Relaxed structures: KFeFCl2

In KFeFCl2, one F atom in 6 was replaced by O, S or Br. All runs used one cell of 30 atoms, in which the atoms and the lattice relaxed.

O substituting for F in KFeFCl2 (P4/mmm), 1 in 6, spin-polarized, relaxed in r2SCAN:
{"group": "I4/mmm", "cell": {"a": 7.152, "c": 23.343}, "sites": [["Cl", "8f", 0.25, 0.25, 0.25], ["Cl", "16m", 0.2485, 0.2485, 0.0844], ["F", "2a", 0, 0, 0], ["F", "4e", 0, 0, 0.1683], ["F", "4e", 0, 0, 0.3366], ["Fe", "4e", 0, 0, 0.0843], ["Fe", "4e", 0, 0, 0.2527], ["Fe", "4e", 0, 0, 0.4237], ["K", "4c", 0, 0.5, 0], ["K", "8g", 0, 0.5, 0.167], ["O", "2b", 0, 0, 0.5]]}

O substituting for F in KFeFCl2 (P4/mmm), 1 in 6, spin-polarized, relaxed in PBEsol:
30
Lattice="-4.9642 -4.9642 0 4.9642 -4.9642 0 0 4.9642 11.6336" pbc="T T T"
F 2.482 -2.482 0.07
Cl 0.025 -7.446 1.915
Cl 2.482 -4.989 1.915
Cl -2.482 -4.939 1.915
Fe -2.482 -2.482 1.916
Cl -0.025 -2.482 1.915
Fe 2.482 -2.482 2.119
K 0 -4.964 3.879
F -2.482 -2.482 3.878
O 2.482 -2.482 3.878
K 0 0 3.879
Fe 2.482 -2.482 5.636
Cl -2.482 -4.939 5.842
Cl -4.939 -2.482 5.842
Fe -2.482 -2.482 5.841
Cl -0.025 -2.482 5.842
Cl -2.482 -0.025 5.842
F 2.482 -2.482 7.685
K 0 -4.964 7.758
F -2.482 -2.482 7.802
K 0 0 7.758
Fe 2.482 -2.482 9.624
Cl 0 -2.482 9.693
Cl -2.482 0 9.693
Cl 2.482 0 9.693
Cl 0 2.482 9.693
Fe -2.482 -2.482 9.765
K 0 -4.964 11.631
F 2.482 -2.482 11.588
K 0 0 11.631

O substituting for F in KFeFCl2 (P4/mmm), 1 in 6, spin-polarized, relaxed in r2SCAN+rVV10:
{"group": "I4/mmm", "cell": {"a": 7.099, "c": 23.258}, "sites": [["Cl", "8f", 0.25, 0.25, 0.25], ["Cl", "16m", 0.2486, 0.2486, 0.0845], ["F", "2a", 0, 0, 0], ["F", "4e", 0, 0, 0.1683], ["F", "4e", 0, 0, 0.3366], ["Fe", "4e", 0, 0, 0.0843], ["Fe", "4e", 0, 0, 0.2527], ["Fe", "4e", 0, 0, 0.4235], ["K", "4c", 0, 0.5, 0], ["K", "8g", 0, 0.5, 0.1671], ["O", "2b", 0, 0, 0.5]]}

S substituting for F in KFeFCl2 (P4/mmm), 1 in 6, spin-polarized, relaxed in r2SCAN:
{"group": "I4/mmm", "cell": {"a": 7.145, "c": 24.209}, "sites": [["Cl", "8f", 0.25, 0.25, 0.25], ["Cl", "16m", 0.2453, 0.2453, 0.0899], ["F", "2a", 0, 0, 0], ["F", "4e", 0, 0, 0.168], ["F", "4e", 0, 0, 0.3298], ["Fe", "4e", 0, 0, 0.0845], ["Fe", "4e", 0, 0, 0.2484], ["Fe", "4e", 0, 0, 0.4113], ["K", "4c", 0, 0.5, 0], ["K", "8g", 0, 0.5, 0.1691], ["S", "2b", 0, 0, 0.5]]}

S substituting for F in KFeFCl2 (P4/mmm), 1 in 6, spin-polarized, relaxed in PBEsol:
{"group": "I4/mmm", "cell": {"a": 7.018, "c": 24.053}, "sites": [["Cl", "8f", 0.25, 0.25, 0.25], ["Cl", "16m", 0.2446, 0.2446, 0.0889], ["F", "2a", 0, 0, 0], ["F", "4e", 0, 0, 0.1685], ["F", "4e", 0, 0, 0.3303], ["Fe", "4e", 0, 0, 0.0844], ["Fe", "4e", 0, 0, 0.249], ["Fe", "4e", 0, 0, 0.4127], ["K", "4c", 0, 0.5, 0], ["K", "8g", 0, 0.5, 0.1686], ["S", "2b", 0, 0, 0.5]]}

S substituting for F in KFeFCl2 (P4/mmm), 1 in 6, spin-polarized, relaxed in r2SCAN+rVV10:
{"group": "I4/mmm", "cell": {"a": 7.089, "c": 24.12}, "sites": [["Cl", "8f", 0.25, 0.25, 0.25], ["Cl", "16m", 0.2457, 0.2457, 0.0901], ["F", "2a", 0, 0, 0], ["F", "4e", 0, 0, 0.1678], ["F", "4e", 0, 0, 0.3297], ["Fe", "4e", 0, 0, 0.0844], ["Fe", "4e", 0, 0, 0.2483], ["Fe", "4e", 0, 0, 0.4113], ["K", "4c", 0, 0.5, 0], ["K", "8g", 0, 0.5, 0.1692], ["S", "2b", 0, 0, 0.5]]}

Br substituting for F in KFeFCl2 (P4/mmm), 1 in 6, spin-polarized, relaxed in r2SCAN:
30
Lattice="-5.0404 -5.0404 0 5.0404 -5.0404 0 0 5.0404 12.3863" pbc="T T T"
F -2.52 -2.52 0.018
Fe 2.52 -2.52 1.685
Cl 0.028 -7.561 1.895
Cl 2.52 -5.069 1.895
Cl -2.52 -5.012 1.895
Cl -0.028 -2.52 1.895
Fe -2.52 -2.52 2.056
K 0 -5.04 4.132
F -2.52 -2.52 4.13
Br 2.52 -2.52 4.129
K 0 0 4.132
Fe -2.52 -2.52 6.202
Cl -0.028 -2.52 6.365
Cl -2.52 -0.028 6.365
Cl 2.52 0.028 6.365
Cl 0.028 2.52 6.365
Fe 2.52 -2.52 6.573
F -2.52 -2.52 8.238
K 0 -5.04 8.327
K 0 0 8.327
F 2.52 -2.52 8.477
Fe -2.52 -2.52 10.181
Cl 0 -2.52 10.318
Cl -2.52 0 10.318
Cl 2.52 0 10.318
Cl 0 2.52 10.318
Fe 2.52 -2.52 10.462
F -2.52 -2.52 12.166
K 0 -5.04 12.317
K 0 0 12.317

Br substituting for F in KFeFCl2 (P4/mmm), 1 in 6, spin-polarized, relaxed in PBEsol:
30
Lattice="-4.9418 -4.9418 0 4.9418 -4.9418 0 0 4.9418 12.339" pbc="T T T"
F -2.471 -2.471 0.007
Fe 2.471 -2.471 1.693
Cl 0.028 -7.413 1.902
Cl 2.471 -4.97 1.902
Cl -2.471 -4.914 1.902
Cl -0.028 -2.471 1.902
Fe -2.471 -2.471 2.049
K 0 -4.942 4.115
F -2.471 -2.471 4.115
Br 2.471 -2.471 4.114
K 0 0 4.115
Fe -2.471 -2.471 6.178
Cl -0.028 -2.471 6.329
Cl -2.471 -0.028 6.329
Cl 2.471 0.028 6.329
Cl 0.028 2.471 6.329
Fe 2.471 -2.471 6.533
F -2.471 -2.471 8.218
K 0 -4.942 8.29
K 0 0 8.29
F 2.471 -2.471 8.432
Fe -2.471 -2.471 10.149
Cl 0 -2.471 10.278
Cl -2.471 0 10.278
Cl 2.471 0 10.278
Cl 0 2.471 10.278
Fe 2.471 -2.471 10.414
F -2.471 -2.471 12.132
K 0 -4.942 12.273
K 0 0 12.273

Br substituting for F in KFeFCl2 (P4/mmm), 1 in 6, spin-polarized, relaxed in r2SCAN+rVV10:
30
Lattice="-5.0022 -5.0022 0 5.0022 -5.0022 0 0 5.0022 12.3359" pbc="T T T"
F -2.501 -2.501 0.023
Fe 2.501 -2.501 1.678
Cl 0.026 -7.503 1.886
Cl -2.501 -4.976 1.886
Cl 2.501 -5.029 1.886
Cl -0.026 -2.501 1.886
Fe -2.501 -2.501 2.051
K 0 -5.002 4.113
F -2.501 -2.501 4.112
Br 2.501 -2.501 4.112
K 0 0 4.113
Fe -2.501 -2.501 6.173
Cl -0.026 -2.501 6.337
Cl -2.501 -0.026 6.337
Cl 2.501 0.026 6.337
Cl 0.026 2.501 6.337
Fe 2.501 -2.501 6.546
F -2.501 -2.501 8.201
K 0 -5.002 8.295
K 0 0 8.295
F 2.501 -2.501 8.445
Fe -2.501 -2.501 10.137
Cl 0 -2.501 10.28
Cl -2.501 0 10.28
Cl 2.501 0 10.28
Cl 0 2.501 10.28
Fe 2.501 -2.501 10.422
F -2.501 -2.501 12.115
K 0 -5.002 12.267
K 0 0 12.267
